Relaxed structures from a DFT study of interstitial Ag in ZrO2 (P21/c)

They can include metastable forms and reference structures, such as a clean host or a free molecule. Learned potentials proposed many of the starting structures, and made any amorphous part.

A periodic cell (AgO96Zr48, atomic moments summing to 0.8 μB), relaxed in r2SCAN:
145
Lattice="-4.2916 10.4506 -5.2504 -4.2916 -10.4506 -5.2504 -6.8758 0 10.5295" pbc="T T T"
Zr -7.716 0.198 -8.917
Ag -7.012 2.849 -8.436
O -8.804 -1.369 -7.748
O -6.942 -4.369 -7.043
O -7.005 0.764 -6.943
Zr -10.379 -0.235 -6.746
Zr -8.117 -2.838 -6.336
Zr -8.233 2.375 -6.21
O -6.411 3.504 -6.058
O -6.38 -1.774 -6.047
O -4.547 -3.936 -5.357
O -4.55 1.285 -5.364
O -4.545 6.493 -5.364
O -4.502 -9.16 -5.344
O -9.766 1.229 -5.278
O -9.213 -1.284 -5.114
O -7.378 -3.481 -4.41
O -7.391 1.747 -4.368
O -7.367 6.955 -4.426
Zr -5.642 -7.627 -4.106
Zr -10.793 -2.401 -4.13
Zr -5.651 -2.378 -4.134
Zr -5.633 2.835 -4.146
Zr -5.643 8.055 -4.138
Zr -8.562 -5.004 -3.711
Zr -3.404 -4.899 -3.746
Zr -8.569 0.196 -3.689
Zr -3.399 0.23 -3.718
Zr -8.553 5.442 -3.7
Zr -3.394 5.442 -3.72
O -6.855 -6.095 -3.426
O -11.97 -0.878 -3.427
O -6.821 -0.868 -3.423
O -6.821 4.352 -3.431
O -5.127 -9.155 -2.656
O -10.143 -3.872 -2.714
O -4.981 -3.85 -2.724
O -10.119 1.349 -2.704
O -4.972 1.349 -2.728
O -4.971 6.559 -2.735
O -9.655 -1.337 -2.48
O -4.48 -1.332 -2.497
O -9.654 3.886 -2.487
O -4.484 3.877 -2.51
O -4.612 -6.508 -2.446
O -12.91 0.911 -1.889
O -2.647 -4.365 -1.815
O -7.83 -4.341 -1.786
O -7.79 0.847 -1.778
O -2.642 0.879 -1.791
O -7.804 6.083 -1.784
Zr -6.117 -5.429 -1.484
Zr -11.23 -0.211 -1.506
Zr -6.052 -0.224 -1.503
Zr -6.052 5.012 -1.518
Zr -8.995 -2.821 -1.07
Zr -3.83 -2.831 -1.085
Zr -8.925 2.398 -1.12
Zr -3.825 2.398 -1.082
Zr -8.992 7.61 -1.077
O -7.267 -6.973 -0.784
O -12.417 -1.711 -0.776
O -7.251 -1.745 -0.796
O -2.099 -1.744 -0.817
O -7.212 3.473 -0.814
O -2.08 3.476 -0.793
O -7.266 8.679 -0.796
O -5.408 -3.957 -0.089
O -10.565 -3.948 -0.084
O -10.472 1.277 -0.121
O -5.4 1.266 -0.099
O -10.576 6.496 -0.068
O -5.411 6.491 -0.101
O -10.083 -6.485 0.142
O -10.085 -1.259 0.145
O -4.92 -1.275 0.128
O -9.997 3.976 0.106
O -4.911 3.961 0.124
O -4.965 -6.5 0.176
O -13.125 1.454 0.619
O -8.255 -8.697 0.83
O -13.387 -3.486 0.848
O -3.078 1.733 0.837
O -8.22 1.763 0.849
O -8.239 6.969 0.846
O -8.239 -3.478 0.853
Zr -11.461 2.798 1.017
Zr -11.659 -2.383 1.143
Zr -6.494 -2.4 1.119
Zr -6.488 2.839 1.124
Zr -6.537 -7.62 1.158
Zr -9.386 0.21 1.549
Zr -4.263 0.215 1.545
Zr -9.431 -4.999 1.557
Zr -9.407 5.462 1.566
O -12.652 4.566 1.695
O -7.698 -6.079 1.842
O -7.669 -0.869 1.826
O -2.551 -0.896 1.826
O -7.674 4.369 1.827
O -12.862 -0.923 1.9
O -10.999 -3.877 2.546
O -5.844 -3.886 2.538
O -10.974 1.341 2.521
O -5.846 1.347 2.526
O -10.975 6.605 2.562
O -10.501 -6.574 2.771
O -5.359 -1.356 2.756
O -10.495 -1.339 2.765
O -10.477 3.871 2.754
O -5.361 3.886 2.762
O -10.498 9.13 2.774
O -8.679 -4.349 3.494
O -3.554 0.839 3.482
O -8.656 0.868 3.472
O -8.66 6.109 3.478
Zr -6.92 -0.217 3.747
Zr -12.079 -5.448 3.77
Zr -6.935 -5.424 3.753
Zr -12.095 -0.225 3.772
Zr -12.056 5.031 3.754
Zr -6.93 5.014 3.754
Zr -9.819 -8.093 4.143
Zr -9.85 -2.799 4.168
Zr -9.843 2.391 4.174
Zr -4.7 2.393 4.164
Zr -9.846 7.638 4.19
O -8.079 -6.981 4.449
O -8.104 -1.735 4.455
O -8.112 3.487 4.46
O -6.28 1.269 5.158
O -10.909 -6.461 5.407
O -5.785 -1.274 5.383
O -10.945 -1.246 5.399
O -10.936 3.964 5.386
O -10.954 9.187 5.399
O -9.131 -3.381 6.117
O -9.097 1.753 6.101
Zr -7.352 -2.369 6.391
Zr -7.36 2.837 6.381
Zr -5.124 0.218 6.774
O -8.527 -0.839 7.092
O -8.537 4.354 7.097
O -6.693 1.345 7.793
Zr -7.79 -0.207 9.024

A periodic cell (AgO96Zr48, charge +2, atomic moments summing to 0.9 μB), relaxed in r2SCAN:
145
Lattice="-4.2916 10.4506 -5.2504 -4.2916 -10.4506 -5.2504 -6.8758 0 10.5295" pbc="T T T"
Zr -7.953 0.217 -8.783
O -8.84 -1.331 -7.708
O -6.926 -4.341 -7.063
O -6.993 0.853 -7.016
Zr -10.434 -0.218 -6.697
Zr -8.108 -2.831 -6.329
Zr -8.122 2.441 -6.32
O -6.379 -1.735 -6.075
O -6.368 3.486 -6.072
O -4.529 -3.949 -5.369
O -4.536 1.271 -5.373
O -4.536 6.494 -5.36
O -4.556 -9.173 -5.317
O -9.677 1.27 -5.345
O -9.213 -1.27 -5.137
O -7.363 -3.47 -4.419
O -7.343 1.783 -4.419
O -7.378 6.973 -4.418
Zr -5.665 -7.588 -4.154
Zr -10.768 -2.441 -4.161
Zr -5.607 -2.402 -4.152
Zr -5.6 2.849 -4.142
Zr -5.667 8.043 -4.137
Zr -8.456 0.219 -3.785
Zr -8.548 -5.011 -3.715
Zr -3.385 -4.997 -3.723
Zr -3.386 0.217 -3.721
Zr -8.546 5.437 -3.707
Zr -3.386 5.45 -3.729
O -11.897 -0.854 -3.465
O -6.749 -0.845 -3.468
O -6.808 -6.07 -3.443
O -6.798 4.368 -3.443
O -10.05 1.331 -2.774
O -5.082 -9.053 -2.665
O -10.126 -3.892 -2.71
O -4.963 -3.881 -2.735
O -4.955 1.352 -2.734
O -4.958 6.584 -2.73
O -9.516 -1.398 -2.566
O -4.473 -6.559 -2.521
O -4.463 -1.348 -2.51
O -9.641 3.867 -2.501
O -4.471 3.893 -2.511
O -7.79 -4.381 -1.788
O -2.637 -4.356 -1.804
O -7.797 0.835 -1.796
O -12.831 0.942 -1.83
O -2.634 0.875 -1.796
O -7.8 6.083 -1.788
Zr -10.936 -0.217 -1.699
Zr -6.05 -5.44 -1.517
Zr -6.043 -0.221 -1.514
Zr -6.052 5.013 -1.524
Zr -8.933 -2.862 -1.077
Zr -3.827 -2.832 -1.1
Zr -8.931 2.408 -1.094
Zr -3.831 2.398 -1.097
Zr -8.999 7.602 -1.088
O -12.317 -1.796 -0.891
O -7.236 -6.98 -0.812
O -7.215 -1.762 -0.819
O -2.083 -1.754 -0.816
O -7.221 3.478 -0.813
O -2.092 3.492 -0.82
O -7.256 8.668 -0.812
O -10.543 -3.968 -0.08
O -5.397 -3.962 -0.102
O -10.523 1.26 -0.139
O -5.402 1.267 -0.106
O -10.56 6.487 -0.087
O -5.394 6.491 -0.101
Ag -12.884 -0.001 0.023
O -10.069 -6.501 0.138
O -4.912 -6.492 0.12
O -10.042 -1.278 0.086
O -4.905 -1.268 0.125
O -10.062 3.957 0.129
O -4.91 3.961 0.121
O -8.219 -8.715 0.843
O -13.353 -3.477 0.822
O -8.214 -3.492 0.839
O -8.222 1.754 0.835
O -3.092 1.763 0.838
O -8.229 6.965 0.841
O -13.448 1.794 0.937
Zr -6.491 -7.62 1.098
Zr -11.584 -2.483 1.125
Zr -6.475 -2.398 1.116
Zr -6.479 2.832 1.119
Zr -11.61 2.869 1.138
Zr -9.383 -5.025 1.547
Zr -9.388 0.216 1.524
Zr -4.264 0.22 1.533
Zr -9.398 5.443 1.542
O -7.671 -6.108 1.831
O -7.672 -0.875 1.815
O -2.51 -0.836 1.815
O -12.816 4.362 1.828
O -7.669 4.356 1.823
O -12.934 -0.943 1.878
O -10.968 -3.893 2.535
O -5.835 -3.893 2.531
O -11.008 1.328 2.503
O -5.844 1.348 2.53
O -10.981 6.576 2.542
O -10.534 -1.352 2.729
O -10.505 -6.558 2.763
O -5.352 -1.352 2.753
O -10.493 3.875 2.756
O -5.344 3.88 2.755
O -10.466 9.123 2.795
O -8.655 -4.365 3.471
O -3.558 0.844 3.487
O -8.672 0.855 3.455
O -8.659 6.088 3.47
Zr -6.92 -5.45 3.748
Zr -6.921 -0.217 3.741
Zr -6.922 4.997 3.742
Zr -12.09 -5.426 3.752
Zr -12.071 -0.206 3.769
Zr -12.077 5.007 3.757
Zr -9.889 -7.968 4.173
Zr -9.824 -2.826 4.175
Zr -9.83 2.389 4.169
Zr -4.7 2.403 4.171
Zr -9.864 7.581 4.159
O -8.12 -6.974 4.475
O -8.099 -1.741 4.454
O -8.096 3.466 4.45
O -6.264 1.259 5.172
O -10.931 -6.483 5.379
O -10.919 -1.259 5.377
O -5.771 -1.271 5.393
O -10.915 3.964 5.386
O -10.95 9.191 5.437
O -9.087 -3.466 6.099
O -9.085 1.741 6.095
Zr -7.354 -2.389 6.38
Zr -7.359 2.826 6.374
Zr -5.112 0.206 6.779
O -8.511 -0.855 7.094
O -8.528 4.364 7.078
O -6.647 1.352 7.82
Zr -7.794 -0.216 9.025

A periodic cell (AgO48Zr24, charge +1), relaxed in r2SCAN:
73
Lattice="6.0144 -5.2253 -5.2696 6.0144 5.2253 -5.2696 3.4302 0 10.5104" pbc="T T T"
O 8.446 0.753 -7.083
Zr 10.21 -0.245 -6.761
Zr 7.288 -2.774 -6.371
O 9.028 -1.733 -6.055
O 10.909 1.227 -5.35
O 6.228 -1.264 -5.19
O 11.384 -1.293 -5.159
O 6.178 3.959 -5.127
O 8.087 1.765 -4.501
O 8.031 -3.47 -4.412
Zr 9.804 -2.411 -4.174
Zr 9.839 2.797 -4.186
Zr 6.948 0.217 -3.799
Zr 12.045 0.193 -3.748
Zr 6.758 -4.968 -3.563
O 8.661 -0.854 -3.483
O 5.385 1.346 -2.807
O 10.466 1.345 -2.767
O 5.244 -3.843 -2.678
O 5.883 -1.352 -2.581
O 10.954 -1.352 -2.546
O 5.771 3.888 -2.489
O 2.666 1.09 -1.98
O 7.62 -4.361 -1.773
O 12.776 0.847 -1.817
O 7.649 0.861 -1.841
Zr 4.416 -0.19 -1.665
Zr 14.5 -0.217 -1.554
Zr 9.375 -0.226 -1.547
Zr 6.446 -2.816 -1.066
Zr 6.497 2.401 -1.111
O 3.257 -1.981 -1.014
O 8.198 -1.757 -0.838
O 8.213 3.484 -0.838
Ag 2.031 -0.286 -0.48
O 4.91 1.262 -0.161
O 10.035 1.26 -0.148
O 5.392 -1.258 0.08
O 10.526 -1.286 0.079
O 7.2 -3.471 0.837
O 7.224 1.753 0.8
O 12.338 1.761 0.817
Zr 8.943 -2.407 1.08
Zr 8.963 2.832 1.078
Zr 6.042 0.222 1.494
Zr 11.187 0.184 1.468
O 2.559 -0.894 1.803
O 7.766 -0.869 1.77
O 12.927 -0.884 1.779
O 7.789 4.363 1.79
O 9.635 -3.902 2.519
O 4.441 1.327 2.486
O 9.608 1.324 2.465
O 4.932 -1.351 2.705
O 10.074 -1.356 2.699
O 10.127 3.864 2.729
O 6.77 0.86 3.408
Zr 3.378 -0.227 3.707
Zr 8.492 -0.224 3.691
Zr 5.588 -2.833 4.135
Zr 10.762 2.283 4.065
Zr 5.592 2.388 4.112
O 7.329 -1.759 4.405
O 7.331 3.465 4.399
O 4.015 1.261 5.126
O 9.189 1.254 5.087
O 9.13 -3.941 5.167
O 4.522 -1.263 5.344
O 6.361 1.727 5.99
Zr 8.061 -2.393 6.326
Zr 8.061 2.819 6.32
Zr 5.179 0.243 6.728
O 6.938 -0.821 7.016

A periodic cell (AgO48Zr24, charge +3), relaxed in HSE06:
73
Lattice="6.0144 -5.2253 -5.2696 6.0144 5.2253 -5.2696 3.4302 0 10.5104" pbc="T T T"
O 8.483 0.888 -7.077
Zr 10.153 -0.231 -6.739
O 9.023 -1.762 -6.049
O 10.925 1.256 -5.354
O 6.25 -1.263 -5.204
O 11.39 -1.278 -5.144
O 6.203 3.969 -5.115
O 8.152 1.753 -4.51
O 8.071 -3.551 -4.428
Zr 9.901 -2.373 -4.155
Zr 9.923 2.716 -4.169
Zr 7.021 0.224 -3.818
Zr 12.111 0.188 -3.733
Zr 6.59 -5.028 -3.55
O 8.69 -0.897 -3.479
O 5.425 1.338 -2.82
O 10.519 1.314 -2.757
O 5.219 -3.841 -2.673
O 5.94 -1.392 -2.613
O 10.986 -1.365 -2.525
O 5.735 3.881 -2.467
O 7.672 0.843 -1.857
O 7.612 -4.393 -1.834
O 12.83 0.864 -1.83
Zr 4.568 -0.204 -1.738
O 2.614 0.884 -1.747
Zr 9.404 -0.234 -1.531
Zr 14.532 -0.221 -1.541
Zr 6.522 -2.843 -1.066
Zr 6.543 2.398 -1.107
O 3.089 -1.682 -0.862
O 8.243 3.492 -0.876
O 8.237 -1.767 -0.828
O 4.956 1.25 -0.174
O 10.065 1.266 -0.147
Ag 2.572 -0.005 -0.01
O 5.409 -1.288 0.05
O 10.54 -1.274 0.1
O 7.247 -3.495 0.811
O 7.245 1.755 0.785
O 12.365 1.764 0.784
Zr 8.972 -2.395 1.083
Zr 8.976 2.826 1.071
Zr 6.072 0.213 1.495
Zr 11.2 0.226 1.484
O 2.53 -0.893 1.728
O 7.773 -0.873 1.785
O 12.935 -0.848 1.808
O 7.819 4.35 1.811
O 9.698 -3.874 2.527
O 4.454 1.322 2.473
O 9.617 1.358 2.479
O 4.89 -1.359 2.696
O 10.086 -1.321 2.71
O 10.137 3.896 2.749
O 6.77 0.866 3.414
Zr 3.399 -0.185 3.726
Zr 8.493 -0.195 3.687
Zr 5.617 -2.838 4.14
Zr 10.681 -2.723 4.123
Zr 10.703 2.366 4.108
Zr 5.614 2.392 4.153
O 7.344 -1.74 4.411
O 7.346 3.461 4.437
O 4.044 1.249 5.132
O 9.214 1.271 5.098
O 9.18 -3.944 5.174
O 4.531 -1.256 5.36
O 6.345 1.729 6.101
Zr 8.067 -2.389 6.289
Zr 8.047 2.82 6.33
Zr 5.176 0.178 6.766
O 6.978 -0.836 7.054

A periodic cell (AgO48Zr24, charge +2, net moment 1 μB), relaxed in HSE06:
73
Lattice="6.0144 -5.2253 -5.2696 6.0144 5.2253 -5.2696 3.4302 0 10.5104" pbc="T T T"
O 8.48 0.85 -7.081
Zr 10.172 -0.235 -6.743
Zr 7.314 2.369 -6.408
O 9.031 -1.757 -6.049
O 10.927 1.249 -5.353
O 6.247 -1.256 -5.204
O 11.384 -1.282 -5.139
O 6.216 3.967 -5.113
O 8.143 1.749 -4.509
O 8.02 -3.454 -4.375
Zr 9.898 2.744 -4.174
Zr 9.86 -2.377 -4.15
Zr 7.002 0.227 -3.814
Zr 12.096 0.191 -3.734
Zr 6.647 -5.023 -3.544
O 8.693 -0.859 -3.476
O 5.417 1.338 -2.822
O 10.514 1.326 -2.759
O 5.235 -3.848 -2.679
O 5.924 -1.384 -2.608
O 10.974 -1.361 -2.523
O 5.743 3.88 -2.465
O 2.621 0.94 -1.857
O 7.613 -4.391 -1.797
O 7.669 0.856 -1.85
O 12.823 0.859 -1.828
Zr 4.513 -0.209 -1.744
Zr 9.399 -0.225 -1.532
Zr 14.538 -0.221 -1.543
Zr 6.505 -2.837 -1.065
Zr 6.528 2.396 -1.098
O 3.14 -1.78 -0.914
O 8.229 -1.762 -0.831
O 8.227 3.49 -0.828
O 4.944 1.251 -0.175
O 10.066 1.267 -0.146
Ag 2.571 -0.005 -0.01
O 5.408 -1.279 0.059
O 10.538 -1.274 0.099
O 7.237 -3.485 0.821
O 7.242 1.749 0.794
O 12.374 1.756 0.786
Zr 8.969 -2.396 1.083
Zr 8.976 2.831 1.08
Zr 6.067 0.214 1.496
Zr 11.205 0.217 1.485
O 2.524 -0.948 1.838
O 7.781 -0.866 1.782
O 12.936 -0.862 1.802
O 7.81 4.35 1.814
O 9.673 -3.877 2.521
O 4.452 1.32 2.474
O 9.63 1.354 2.476
O 4.917 -1.355 2.703
O 10.09 -1.334 2.712
O 10.138 3.898 2.748
O 6.78 0.867 3.409
Zr 3.39 -0.214 3.728
Zr 8.508 -0.198 3.688
Zr 5.621 -2.837 4.14
Zr 10.706 -2.752 4.128
Zr 5.614 2.388 4.143
O 7.353 -1.748 4.402
O 7.348 3.468 4.429
O 4.044 1.255 5.133
O 9.22 1.274 5.092
O 9.181 -3.953 5.164
O 4.531 -1.262 5.36
O 6.362 1.729 6.052
Zr 8.084 -2.396 6.288
Zr 8.062 2.822 6.321
Zr 5.185 0.207 6.764
O 6.977 -0.84 7.019

A periodic cell (AgO48Zr24, charge +1), relaxed in HSE06:
73
Lattice="6.0144 -5.2253 -5.2696 6.0144 5.2253 -5.2696 3.4302 0 10.5104" pbc="T T T"
O 8.533 0.866 -7.081
Zr 10.233 -0.218 -6.754
Zr 7.345 -2.796 -6.361
Zr 7.381 2.407 -6.373
O 9.088 -1.754 -6.035
O 10.963 1.264 -5.364
O 6.262 -1.229 -5.191
O 11.412 -1.253 -5.118
O 6.246 3.964 -5.112
O 8.16 1.724 -4.505
O 7.925 -3.26 -4.284
Zr 9.891 2.768 -4.178
Zr 9.849 -2.274 -4.104
Zr 6.974 0.247 -3.785
Zr 12.122 0.225 -3.725
Zr 6.753 -5.037 -3.609
O 8.724 -0.765 -3.45
O 5.402 1.334 -2.796
O 5.298 -3.876 -2.705
O 10.549 1.355 -2.743
O 5.909 -1.381 -2.593
O 10.991 -1.324 -2.495
O 5.777 3.88 -2.468
O 7.669 -4.39 -1.802
O 2.597 0.9 -1.823
O 7.693 0.896 -1.831
O 12.856 0.881 -1.824
Zr 4.405 -0.256 -1.72
Zr 9.421 -0.184 -1.507
Zr 14.567 -0.222 -1.534
Zr 6.539 -2.834 -1.089
Zr 6.54 2.404 -1.086
O 3.129 -1.745 -0.849
O 8.262 -1.747 -0.837
O 8.228 3.509 -0.748
O 5 1.262 -0.157
O 10.097 1.286 -0.124
O 5.454 -1.287 0.073
O 10.564 -1.261 0.117
Ag 3.13 0.282 0.465
O 7.277 -3.478 0.812
O 7.277 1.748 0.816
O 12.423 1.744 0.785
Zr 9.006 -2.392 1.095
Zr 9.001 2.838 1.115
Zr 6.119 0.218 1.518
Zr 11.24 0.225 1.51
O 7.826 -0.86 1.796
O 12.954 -0.873 1.817
O 7.817 4.353 1.839
O 2.492 -1.085 1.971
O 9.677 -3.875 2.519
O 4.483 1.362 2.492
O 9.669 1.352 2.5
O 4.953 -1.322 2.718
O 10.133 -1.345 2.736
O 10.145 3.898 2.752
O 6.819 0.875 3.426
Zr 8.566 -0.194 3.709
Zr 3.4 -0.245 3.77
Zr 5.658 -2.821 4.154
Zr 5.638 2.393 4.156
O 7.386 -1.742 4.411
O 7.364 3.483 4.446
O 9.217 -3.965 5.146
O 4.072 1.264 5.149
O 9.239 1.294 5.115
O 4.556 -1.261 5.38
O 6.393 1.729 6.056
Zr 8.147 -2.409 6.294
Zr 8.097 2.825 6.34
Zr 5.207 0.228 6.796
O 6.968 -0.877 7.021

A periodic cell (AgO48Zr24, net moment 1 μB), relaxed in HSE06:
73
Lattice="6.0144 -5.2253 -5.2696 6.0144 5.2253 -5.2696 3.4302 0 10.5104" pbc="T T T"
O 8.494 0.87 -7.085
Zr 10.247 -0.207 -6.823
Zr 7.369 -2.861 -6.432
Zr 7.344 2.427 -6.406
O 9.094 -1.759 -6.106
O 10.867 1.242 -5.335
O 11.482 -1.259 -5.22
O 6.274 -1.226 -5.168
O 6.22 3.985 -5.181
O 8.054 1.832 -4.471
Zr 10.023 -2.431 -4.325
Zr 9.813 2.86 -4.145
Zr 6.915 0.329 -3.808
Zr 12.072 0.227 -3.735
O 8.833 -0.68 -3.615
Ag 7.592 -2.375 -3.239
O 5.366 1.38 -2.817
O 5.192 -3.926 -2.707
O 10.518 1.375 -2.738
O 11.001 -1.351 -2.57
O 5.803 3.882 -2.555
O 5.689 -1.275 -2.484
O 2.547 0.944 -1.978
O 7.69 0.86 -1.888
O 12.834 0.885 -1.846
O 7.614 -4.446 -1.748
Zr 4.195 -0.193 -1.553
Zr 9.436 -0.194 -1.569
Zr 14.559 -0.201 -1.572
Zr 6.545 2.4 -1.181
Zr 6.381 -2.842 -1.008
O 3.045 -1.705 -0.809
O 8.191 -1.708 -0.839
O 8.26 3.444 -0.843
O 5.01 1.279 -0.198
O 10.076 1.264 -0.151
O 5.353 -1.268 0.141
O 10.541 -1.264 0.061
O 2.345 1.453 0.554
O 7.228 -3.473 0.818
O 7.254 1.742 0.775
O 12.397 1.732 0.775
Zr 8.982 -2.384 1.048
Zr 8.966 2.837 1.073
Zr 6.092 0.207 1.505
Zr 11.204 0.223 1.493
Zr 0.879 0.21 1.556
O 7.797 -0.882 1.796
O 12.903 -0.89 1.787
O 7.788 4.36 1.788
O 2.605 -0.906 1.861
O 9.636 -3.878 2.458
O 4.514 1.344 2.451
O 9.636 1.353 2.465
O 10.114 -1.352 2.699
O 4.969 -1.33 2.739
O 10.109 3.899 2.711
O 6.832 0.876 3.399
Zr 3.379 -0.22 3.712
Zr 8.555 -0.221 3.698
Zr 5.635 -2.814 4.147
Zr 5.642 2.39 4.108
O 7.373 -1.732 4.435
O 7.347 3.509 4.401
O 9.247 -3.924 5.111
O 4.051 1.285 5.09
O 9.207 1.297 5.08
O 4.525 -1.268 5.35
O 6.391 1.733 5.983
Zr 8.091 2.861 6.311
Zr 8.108 -2.395 6.355
Zr 5.196 0.229 6.716
O 6.881 -0.89 7.041

A periodic cell (AgO48Zr24, charge -1), relaxed in HSE06:
73
Lattice="6.0144 -5.2253 -5.2696 6.0144 5.2253 -5.2696 3.4302 0 10.5104" pbc="T T T"
O 8.488 0.867 -7.073
Zr 10.249 -0.211 -6.81
Zr 7.381 -2.897 -6.394
Zr 7.342 2.437 -6.404
O 9.049 -1.753 -6.043
O 10.883 1.243 -5.342
O 11.448 -1.277 -5.207
O 6.204 -1.136 -5.17
O 6.212 4.013 -5.184
O 8.053 1.849 -4.475
Zr 9.973 -2.503 -4.317
Zr 9.837 2.858 -4.139
Zr 6.898 0.381 -3.796
Zr 12.064 0.22 -3.747
O 8.827 -0.613 -3.593
Ag 7.534 -2.276 -3.386
O 5.361 1.411 -2.817
O 5.171 -3.933 -2.684
O 10.526 1.375 -2.737
O 10.985 -1.364 -2.57
O 5.793 3.896 -2.545
O 5.663 -1.253 -2.433
O 2.587 1.054 -2.109
O 7.686 0.891 -1.874
O 12.834 0.884 -1.858
O 7.601 -4.513 -1.68
Zr 9.42 -0.198 -1.58
Zr 14.563 -0.195 -1.576
Zr 4.126 -0.157 -1.506
Zr 6.542 2.429 -1.175
Zr 6.415 -2.865 -1.071
O 3.037 -1.702 -0.799
O 8.184 -1.708 -0.846
O 8.27 3.429 -0.813
O 5.057 1.284 -0.194
O 10.082 1.259 -0.145
O 10.533 -1.27 0.072
O 5.354 -1.275 0.158
O 2.514 1.122 0.334
O 7.223 -3.471 0.812
O 7.267 1.736 0.795
O 12.409 1.713 0.785
Zr 8.974 -2.392 1.054
Zr 8.969 2.831 1.083
Zr 6.103 0.195 1.501
Zr 11.2 0.216 1.505
Zr 0.971 0.297 1.555
O 7.803 -0.89 1.801
O 12.878 -0.916 1.82
O 7.781 4.355 1.784
O 2.614 -0.958 1.92
O 9.629 -3.896 2.45
O 4.511 1.31 2.454
O 9.637 1.346 2.47
O 10.107 -1.365 2.713
O 10.11 3.9 2.711
O 4.991 -1.342 2.752
O 6.834 0.883 3.389
Zr 3.386 -0.243 3.731
Zr 8.552 -0.215 3.706
Zr 5.644 2.394 4.098
Zr 5.651 -2.826 4.16
O 7.359 -1.725 4.448
O 7.33 3.54 4.403
O 9.229 -3.911 5.09
O 4.058 1.289 5.089
O 9.201 1.346 5.075
O 4.527 -1.274 5.347
O 6.42 1.72 5.927
Zr 8.102 2.892 6.306
Zr 8.126 -2.39 6.382
Zr 5.21 0.247 6.688
O 6.86 -0.905 7.068

A periodic cell (AgO48Zr24, charge +3), relaxed in DD-RSH-CAM:
73
Lattice="6.0144 -5.2253 -5.2696 6.0144 5.2253 -5.2696 3.4302 0 10.5104" pbc="T T T"
O 8.501 0.906 -7.105
Zr 10.153 -0.232 -6.74
O 9.007 -1.737 -6.025
O 10.939 1.262 -5.362
O 6.235 -1.27 -5.195
O 11.374 -1.281 -5.132
O 6.185 3.971 -5.105
O 8.168 1.729 -4.533
O 8.076 -3.557 -4.444
Zr 9.892 -2.366 -4.15
Zr 9.923 2.713 -4.17
Zr 7.021 0.226 -3.817
Zr 12.115 0.189 -3.734
Zr 6.595 -5.024 -3.551
O 8.672 -0.914 -3.452
O 5.429 1.332 -2.826
O 10.538 1.311 -2.768
O 5.229 -3.843 -2.683
O 5.93 -1.39 -2.604
O 10.967 -1.365 -2.511
O 5.731 3.886 -2.461
O 7.629 -4.373 -1.86
O 7.692 0.876 -1.887
O 12.85 0.893 -1.86
Zr 4.564 -0.208 -1.737
O 2.613 0.887 -1.745
Zr 9.399 -0.234 -1.53
Zr 14.526 -0.223 -1.539
Zr 6.527 -2.847 -1.068
Zr 6.547 2.396 -1.108
O 8.225 3.519 -0.853
O 3.084 -1.677 -0.845
O 8.217 -1.738 -0.8
O 4.975 1.248 -0.183
O 10.082 1.268 -0.16
Ag 2.572 -0.004 -0.009
O 5.399 -1.293 0.061
O 10.522 -1.276 0.113
O 7.269 -3.527 0.78
O 7.266 1.727 0.754
O 12.385 1.733 0.755
Zr 8.967 -2.392 1.087
Zr 8.971 2.828 1.071
Zr 6.078 0.216 1.493
Zr 11.205 0.226 1.484
O 2.532 -0.896 1.727
O 7.753 -0.901 1.814
O 12.914 -0.881 1.839
O 7.799 4.318 1.841
O 9.719 -3.876 2.514
O 4.469 1.319 2.46
O 9.636 1.358 2.465
O 4.87 -1.356 2.709
O 10.067 -1.318 2.721
O 10.121 3.899 2.762
O 6.791 0.899 3.384
Zr 3.396 -0.183 3.731
Zr 8.489 -0.196 3.688
Zr 5.622 -2.841 4.136
Zr 10.681 -2.719 4.124
Zr 10.712 2.359 4.103
Zr 5.619 2.391 4.152
O 7.321 -1.707 4.442
O 7.324 3.49 4.469
O 4.06 1.253 5.116
O 9.23 1.274 5.086
O 9.19 -3.939 5.163
O 4.515 -1.26 5.376
O 6.363 1.701 6.077
Zr 8.062 -2.386 6.29
Zr 8.042 2.823 6.331
Zr 5.179 0.176 6.762
O 6.961 -0.857 7.081

A periodic cell (AgO48Zr24, charge +2, net moment 1 μB), relaxed in DD-RSH-CAM:
73
Lattice="6.0144 -5.2253 -5.2696 6.0144 5.2253 -5.2696 3.4302 0 10.5104" pbc="T T T"
O 8.497 0.872 -7.112
Zr 10.168 -0.235 -6.743
Zr 7.322 2.364 -6.414
O 9.014 -1.726 -6.023
O 10.942 1.252 -5.362
O 6.232 -1.259 -5.196
O 11.366 -1.283 -5.125
O 6.201 3.968 -5.098
O 8.16 1.719 -4.535
O 8.028 -3.463 -4.395
Zr 9.897 2.743 -4.178
Zr 9.851 -2.371 -4.143
Zr 7.006 0.228 -3.814
Zr 12.103 0.193 -3.736
Zr 6.652 -5.021 -3.545
O 8.676 -0.88 -3.445
O 5.422 1.328 -2.83
O 10.532 1.325 -2.773
O 5.249 -3.855 -2.691
O 5.91 -1.378 -2.596
O 10.957 -1.358 -2.509
O 5.738 3.89 -2.458
O 7.69 0.89 -1.88
O 12.844 0.887 -1.858
O 7.629 -4.366 -1.827
O 2.618 0.943 -1.85
Zr 4.507 -0.211 -1.743
Zr 9.393 -0.225 -1.529
Zr 14.535 -0.224 -1.538
Zr 6.508 -2.839 -1.066
Zr 6.532 2.394 -1.1
O 3.132 -1.771 -0.894
O 8.208 -1.731 -0.802
O 8.208 3.52 -0.806
O 4.959 1.251 -0.19
O 10.084 1.269 -0.159
Ag 2.571 -0.005 -0.01
O 5.397 -1.284 0.069
O 10.52 -1.277 0.113
O 7.258 -3.516 0.789
O 7.262 1.721 0.762
O 12.395 1.725 0.756
Zr 8.962 -2.392 1.084
Zr 8.971 2.833 1.08
Zr 6.069 0.217 1.492
Zr 11.211 0.218 1.482
O 2.527 -0.951 1.832
O 7.76 -0.894 1.812
O 12.915 -0.896 1.832
O 7.79 4.319 1.845
O 9.688 -3.875 2.509
O 4.468 1.32 2.461
O 9.646 1.351 2.463
O 4.901 -1.358 2.714
O 10.072 -1.332 2.726
O 10.121 3.898 2.762
O 6.799 0.899 3.378
Zr 3.387 -0.216 3.723
Zr 8.501 -0.2 3.689
Zr 5.627 -2.841 4.139
Zr 10.707 -2.75 4.131
Zr 5.619 2.385 4.143
O 7.332 -1.717 4.433
O 7.328 3.497 4.461
O 4.061 1.256 5.119
O 9.238 1.276 5.078
O 9.192 -3.948 5.154
O 4.514 -1.263 5.373
O 6.381 1.699 6.029
Zr 8.081 -2.394 6.289
Zr 8.058 2.824 6.323
Zr 5.188 0.209 6.769
O 6.961 -0.866 7.049
